Monoclinic ZrVC from first principles

This crystal was modelled from ZrTiC (C2/m) by replacing Ti by V.

Structure relaxed by r2SCAN in a DFT program. Relaxed separately: the hybrid HSE06.

Computing times, on virtual CPUs of a shared AMD EPYC server
Method | k-points | One run
r2SCAN | 13×13×7 | 2.2 min on 1 CPU
r2SCAN+SOC | 13×13×7 | 1.7 min on 4 CPUs
HSE06 | 11×11×6 | 70 s on 6 CPUs
PBEsol+DMFT (w2dynamics) | 12×8×12 | not given
One run is the wall time to compute the 6-atom cell from scratch, at fixed geometry with those k-points, plus any analysis of its bands, orbitals and charges, which differs between methods. DMFT's k-points and times are for primitive cells, which can have fewer atoms, and one run covers its bands and all the iterations of its loop.

The formation energy's elemental references include diamond-cubic C. The plasma energy is the unscreened one, from the bands' slopes on the Fermi surface, which was sampled on a fine grid of its own, and not on the k-mesh. It is not the plasmon's energy, which is shifted by transitions between bands. Among metals that have been measured, Drude fits to optical data mostly come within 10% of such values for simple and noble metals. They are up to about 40% lower for transition metals and their compounds, and lower still for strongly correlated ones. The mean over directions is a root mean square. The resistivity is only the part that phonons cause in a perfect, ordered crystal, by the Boltzmann equation with harmonic phonons and no thermal expansion. In tests, half of 74 compounds measured 1.1 to 2 times r2SCAN's value, or 1.2 to 2.1 times PBEsol's, in part from their defects. A quarter measured more, carbides often several times as much, and a few about a third less than was computed. The mean over directions is the inverse of the mean conductivity, and is near a polycrystal's value. HSE06 tends to make a metal's bands too wide and its moments too large, so a GGA is often nearer to measurement.

The crystal is monoclinic (C2/m). Its primitive cell in extended XYZ format, in Å:
6
Lattice="5.289 -1.5754 -0.3614 5.289 1.5754 -0.3614 -1.4705 0 5.1306" pbc="T T T"
C 1.473 0 3.733
C 7.634 0 0.675
V 3.536 0 0.512
V 5.572 0 3.896
Zr 0.75 0 1.582
Zr 8.358 0 2.826

At 0 K, r2SCAN finds no imaginary vibration in a supercell of 192 atoms.

Property | Method and value
Formation energy (eV/atom) | r2SCAN gives −0.611, HSE06 gives −0.626
Volume per atom (Å³) | r2SCAN gives 13.97, HSE06 gives 13.72
Resistivity from phonons at 300 K (mean over directions), in μΩ cm | r2SCAN gives 35.8
Drude plasma energy (mean over directions), in eV | r2SCAN gives 3.23

It has no band gap in r2SCAN, and the states at the Fermi level are mainly V d and Zr d. It has none in HSE06 either. Dynamical mean-field theory (PBEsol+DMFT in w2dynamics; U = 4.9 eV and J = 0.64 eV on V d) describes the paramagnet at 600 K. Such results depend on U and J. The paramagnet is a Fermi liquid. It has a mass enhancement of 1.2 and no large unscreened d moment.